Crystal record: In5GaAs2P4 (C2)

This crystal was modelled from In5GaAs2Sb4 (C2; itself made from InSb by substitution) by replacing Sb by P.

How was it computed?
The geometry is from r2SCAN (500 eV cutoff) under symmetry constraints. Values from the hybrid HSE06 and PBEsol follow a separate relaxation.

Computing times, on virtual CPUs of a shared AMD EPYC server
Method | k-points | One run
r2SCAN | 5×5×4 | 2.4 min on 1 CPU
PBEsol | 5×5×4 | 90 s on 1 CPU
HSE06 | 5×5×4 | 96 s on 6 CPUs
HISS | 5×5×4 | 90 s on 6 CPUs
One run is the wall time to compute the 12-atom cell from scratch, at fixed geometry with those k-points, plus any analysis of its bands, orbitals and charges, which differs between methods.

The formation energy's elemental references include orthorhombic P.

Where are the atoms?
The crystal is monoclinic (C2). Its primitive cell in fractional coordinates:
a, b, c = 7.213, 7.213, 8.349 Å; α, β, γ = 106.77°, 106.77°, 48.28°
Ga 0.6563 0.3437 0
As 0.9058 0.0977 0.7627
As 0.9023 0.0942 0.2373
In 0.3432 0.9977 0.8394
In 0.6568 0.3432 0.5
In 0.0023 0.6568 0.1606
In 0.3392 0.9964 0.3297
In 0.0036 0.6608 0.6703
P 0.5911 0.7267 0.0789
P 0.2453 0.4192 0.4158
P 0.5808 0.7547 0.5842
P 0.2733 0.4089 0.9211

What is known of its stability?
At 0 K, r2SCAN finds no imaginary vibration at the zone centre.

What does the calculation predict?
Property | r2SCAN | HSE06 | PBEsol
Band gap (eV) | 0.83 | 1.15 | 0.36
Formation energy (eV/atom) | −0.393 | −0.361 | −0.226
Volume per atom (Å³) | 25.63 | 25.62 | 25.32
Harmonic-mean electron mass (m_e) | 0.058 | 0.067 | n/a
Harmonic-mean hole mass (m_e) | 0.14 | 0.15 | n/a

In r2SCAN the gap is direct; the valence edge is mainly P p and As p; the conduction edge is mainly In s and P s. The hybrid HISS in a DFT program disagrees on the band gap, giving 1.65 eV.